Relaxed structures: BaPbTi2O6

In BaPbTi2O6, every Ti atom was replaced by Zr, Nb, Sn or Hf. Each began in the structure of BaPbTi2O6, and the atoms and the lattice relaxed within its symmetry.

BaPbSn2O6 (P4/mmm), unstable to distortion according to a learned potential, relaxed in PBEsol:
{"group": "P4/mmm", "cell": {"a": 4.099, "c": 8.189}, "sites": [["Ba", "1b", 0, 0, 0.5], ["O", "1c", 0.5, 0.5, 0], ["O", "1d", 0.5, 0.5, 0.5], ["O", "4i", 0, 0.5, 0.248], ["Pb", "1a", 0, 0, 0], ["Sn", "2h", 0.5, 0.5, 0.2478]]}

BaPbHf2O6 (P4/mmm), unstable to distortion according to a learned potential, relaxed in PBEsol:
{"group": "P4/mmm", "cell": {"a": 4.139, "c": 8.273}, "sites": [["Ba", "1b", 0, 0, 0.5], ["Hf", "2h", 0.5, 0.5, 0.2478], ["O", "1c", 0.5, 0.5, 0], ["O", "1d", 0.5, 0.5, 0.5], ["O", "4i", 0, 0.5, 0.2493], ["Pb", "1a", 0, 0, 0]]}

BaPbNb2O6 (P4/mmm), held on the lattice of BaPbTi2O6, relaxed in PBEsol:
{"group": "P4/mmm", "cell": {"a": 3.947, "c": 7.881}, "sites": [["Ba", "1b", 0, 0, 0.5], ["Nb", "2h", 0.5, 0.5, 0.2495], ["O", "1c", 0.5, 0.5, 0], ["O", "1d", 0.5, 0.5, 0.5], ["O", "4i", 0, 0.5, 0.2484], ["Pb", "1a", 0, 0, 0]]}
